Relaxed structures: Ti2TaRu6Al3

One point defect at a time was put into Ti2TaRu6Al3: Ti-on-Al antisite (site 1 of 2); Al vacancy (site 2 of 2); Ru vacancy (next to 4 Al and 4 Ti). The perfect cell has 36 atoms. Its lattice was held, and the atoms relaxed.

Ti2TaRu6Al3 (P-3m1), relaxed in PBEsol:
{"group": "P-3m1", "cell": {"a": 4.285, "c": 10.497}, "sites": [["Al", "1a", 0, 0, 0], ["Al", "2d", "1/3", "2/3", 0.6705], ["Ru", "2c", 0, 0, 0.2486], ["Ru", "2d", "1/3", "2/3", 0.4158], ["Ru", "2d", "1/3", "2/3", 0.917], ["Ta", "1b", 0, 0, 0.5], ["Ti", "2d", "1/3", "2/3", 0.1636]]}

Ti2TaRu6Al3 (P-3m1), relaxed in r2SCAN+SOC:
{"group": "P-3m1", "cell": {"a": 4.303, "c": 10.541}, "sites": [["Al", "1a", 0, 0, 0], ["Al", "2d", "1/3", "2/3", 0.3298], ["Ru", "2c", 0, 0, 0.2486], ["Ru", "2d", "1/3", "2/3", 0.0831], ["Ru", "2d", "1/3", "2/3", 0.5839], ["Ta", "1b", 0, 0, 0.5], ["Ti", "2d", "1/3", "2/3", 0.8363]]}

A neutral Ti-on-Al antisite (site 1 of 2) in Ti2TaRu6Al3 (P-3m1), 36-atom cell, relaxed in r2SCAN:
{"group": "P-31m", "cell": {"a": 7.455, "c": 10.538}, "sites": [["Al", "2c", "1/3", "2/3", 0], ["Al", "6k", 0, 0.3322, 0.6701], ["Ru", "2e", 0, 0, 0.2481], ["Ru", "4h", "1/3", "2/3", 0.2493], ["Ru", "6k", 0, 0.331, 0.9175], ["Ru", "6k", 0, 0.3332, 0.4163], ["Ta", "1b", 0, 0, 0.5], ["Ta", "2d", "1/3", "2/3", 0.5], ["Ti", "1a", 0, 0, 0], ["Ti", "6k", 0, 0.3382, 0.1667]]}

A neutral Ti-on-Al antisite (site 1 of 2) in Ti2TaRu6Al3 (P-3m1), 36-atom cell, relaxed in PBEsol:
{"group": "P-31m", "cell": {"a": 7.422, "c": 10.497}, "sites": [["Al", "2c", "1/3", "2/3", 0], ["Al", "6k", 0, 0.3324, 0.6703], ["Ru", "2e", 0, 0, 0.2476], ["Ru", "4h", "1/3", "2/3", 0.249], ["Ru", "6k", 0, 0.3307, 0.9176], ["Ru", "6k", 0, 0.3332, 0.4161], ["Ta", "1b", 0, 0, 0.5], ["Ta", "2d", "1/3", "2/3", 0.5], ["Ti", "1a", 0, 0, 0], ["Ti", "6k", 0, 0.338, 0.1663]]}

A neutral Ti-on-Al antisite (site 1 of 2) in Ti2TaRu6Al3 (P-3m1), 36-atom cell, relaxed in r2SCAN+SOC:
{"group": "P-31m", "cell": {"a": 7.453, "c": 10.541}, "sites": [["Al", "2c", "1/3", "2/3", 0], ["Al", "6k", 0, 0.3322, 0.6701], ["Ru", "2e", 0, 0, 0.2481], ["Ru", "4h", "1/3", "2/3", 0.2494], ["Ru", "6k", 0, 0.331, 0.9174], ["Ru", "6k", 0, 0.3332, 0.4164], ["Ta", "1b", 0, 0, 0.5], ["Ta", "2d", "1/3", "2/3", 0.5], ["Ti", "1a", 0, 0, 0], ["Ti", "6k", 0, 0.3383, 0.1668]]}

A neutral Al vacancy (site 2 of 2) in Ti2TaRu6Al3 (P-3m1), 36-atom cell, relaxed in r2SCAN:
{"group": "P31m", "cell": {"a": 7.455, "c": 10.538}, "sites": [["Al", "2b", "1/3", "2/3", 0.3298], ["Al", "3c", 0, 0.3306, 0.9994], ["Al", "3c", 0, 0.668, 0.67], ["Ru", "1a", 0, 0, 0.0914], ["Ru", "1a", 0, 0, 0.5847], ["Ru", "2b", "1/3", "2/3", 0.0828], ["Ru", "2b", "1/3", "2/3", 0.5839], ["Ru", "3c", 0, 0.3291, 0.2479], ["Ru", "3c", 0, 0.3332, 0.7516], ["Ru", "3c", 0, 0.6665, 0.9173], ["Ru", "3c", 0, 0.6686, 0.4149], ["Ta", "3c", 0, 0.3342, 0.4982], ["Ti", "1a", 0, 0, 0.8382], ["Ti", "2b", "1/3", "2/3", 0.8362], ["Ti", "3c", 0, 0.6596, 0.1642]]}

A neutral Al vacancy (site 2 of 2) in Ti2TaRu6Al3 (P-3m1), 36-atom cell, relaxed in PBEsol:
{"group": "P31m", "cell": {"a": 7.422, "c": 10.497}, "sites": [["Al", "2b", "1/3", "2/3", 0.3296], ["Al", "3c", 0, 0.3308, 0.9997], ["Al", "3c", 0, 0.6678, 0.6699], ["Ru", "1a", 0, 0, 0.0912], ["Ru", "1a", 0, 0, 0.5845], ["Ru", "2b", "1/3", "2/3", 0.0829], ["Ru", "2b", "1/3", "2/3", 0.584], ["Ru", "3c", 0, 0.3286, 0.2482], ["Ru", "3c", 0, 0.3331, 0.7516], ["Ru", "3c", 0, 0.6664, 0.9174], ["Ru", "3c", 0, 0.6692, 0.4144], ["Ta", "3c", 0, 0.3336, 0.4978], ["Ti", "1a", 0, 0, 0.8387], ["Ti", "2b", "1/3", "2/3", 0.8363], ["Ti", "3c", 0, 0.6615, 0.1646]]}

A neutral Al vacancy (site 2 of 2) in Ti2TaRu6Al3 (P-3m1), 36-atom cell, relaxed in r2SCAN+SOC:
{"group": "P31m", "cell": {"a": 7.453, "c": 10.541}, "sites": [["Al", "2b", "1/3", "2/3", 0.3298], ["Al", "3c", 0, 0.3306, 0.9994], ["Al", "3c", 0, 0.668, 0.67], ["Ru", "1a", 0, 0, 0.0914], ["Ru", "1a", 0, 0, 0.5845], ["Ru", "2b", "1/3", "2/3", 0.0828], ["Ru", "2b", "1/3", "2/3", 0.5838], ["Ru", "3c", 0, 0.3288, 0.248], ["Ru", "3c", 0, 0.3333, 0.7516], ["Ru", "3c", 0, 0.6665, 0.9173], ["Ru", "3c", 0, 0.6687, 0.415], ["Ta", "3c", 0, 0.3343, 0.4983], ["Ti", "1a", 0, 0, 0.838], ["Ti", "2b", "1/3", "2/3", 0.8362], ["Ti", "3c", 0, 0.6593, 0.1642]]}

A neutral Ru vacancy (next to 4 Al and 4 Ti) in Ti2TaRu6Al3 (P-3m1), 36-atom cell, relaxed in r2SCAN:
{"group": "P31m", "cell": {"a": 7.455, "c": 10.538}, "sites": [["Al", "1a", 0, 0, 0.3286], ["Al", "2b", "1/3", "2/3", 0.3299], ["Al", "3c", 0, 0.3375, 0.0003], ["Al", "3c", 0, 0.665, 0.67], ["Ru", "1a", 0, 0, 0.5858], ["Ru", "2b", "1/3", "2/3", 0.0832], ["Ru", "2b", "1/3", "2/3", 0.5837], ["Ru", "3c", 0, 0.3313, 0.7523], ["Ru", "3c", 0, 0.3361, 0.2485], ["Ru", "3c", 0, 0.6686, 0.415], ["Ru", "3c", 0, 0.6686, 0.9175], ["Ta", "3c", 0, 0.3332, 0.5002], ["Ti", "1a", 0, 0, 0.8362], ["Ti", "2b", "1/3", "2/3", 0.8366], ["Ti", "3c", 0, 0.6677, 0.1627]]}

A neutral Ru vacancy (next to 4 Al and 4 Ti) in Ti2TaRu6Al3 (P-3m1), 36-atom cell, relaxed in PBEsol:
{"group": "P31m", "cell": {"a": 7.422, "c": 10.497}, "sites": [["Al", "1a", 0, 0, 0.326], ["Al", "2b", "1/3", "2/3", 0.3298], ["Al", "3c", 0, 0.3344, 0.001], ["Al", "3c", 0, 0.6648, 0.67], ["Ru", "1a", 0, 0, 0.586], ["Ru", "2b", "1/3", "2/3", 0.0832], ["Ru", "2b", "1/3", "2/3", 0.584], ["Ru", "3c", 0, 0.3307, 0.7526], ["Ru", "3c", 0, 0.3369, 0.2486], ["Ru", "3c", 0, 0.667, 0.917], ["Ru", "3c", 0, 0.6688, 0.4148], ["Ta", "3c", 0, 0.333, 0.5003], ["Ti", "1a", 0, 0, 0.8379], ["Ti", "2b", "1/3", "2/3", 0.8369], ["Ti", "3c", 0, 0.6689, 0.162]]}

A neutral Ru vacancy (next to 4 Al and 4 Ti) in Ti2TaRu6Al3 (P-3m1), 36-atom cell, relaxed in r2SCAN+SOC:
{"group": "P31m", "cell": {"a": 7.453, "c": 10.541}, "sites": [["Al", "1a", 0, 0, 0.3289], ["Al", "2b", "1/3", "2/3", 0.3299], ["Al", "3c", 0, 0.3376, 0.0003], ["Al", "3c", 0, 0.665, 0.6699], ["Ru", "1a", 0, 0, 0.5858], ["Ru", "2b", "1/3", "2/3", 0.0832], ["Ru", "2b", "1/3", "2/3", 0.5836], ["Ru", "3c", 0, 0.3313, 0.7523], ["Ru", "3c", 0, 0.3361, 0.2485], ["Ru", "3c", 0, 0.6686, 0.415], ["Ru", "3c", 0, 0.6687, 0.9175], ["Ta", "3c", 0, 0.3332, 0.5003], ["Ti", "1a", 0, 0, 0.8364], ["Ti", "2b", "1/3", "2/3", 0.8365], ["Ti", "3c", 0, 0.6676, 0.1626]]}
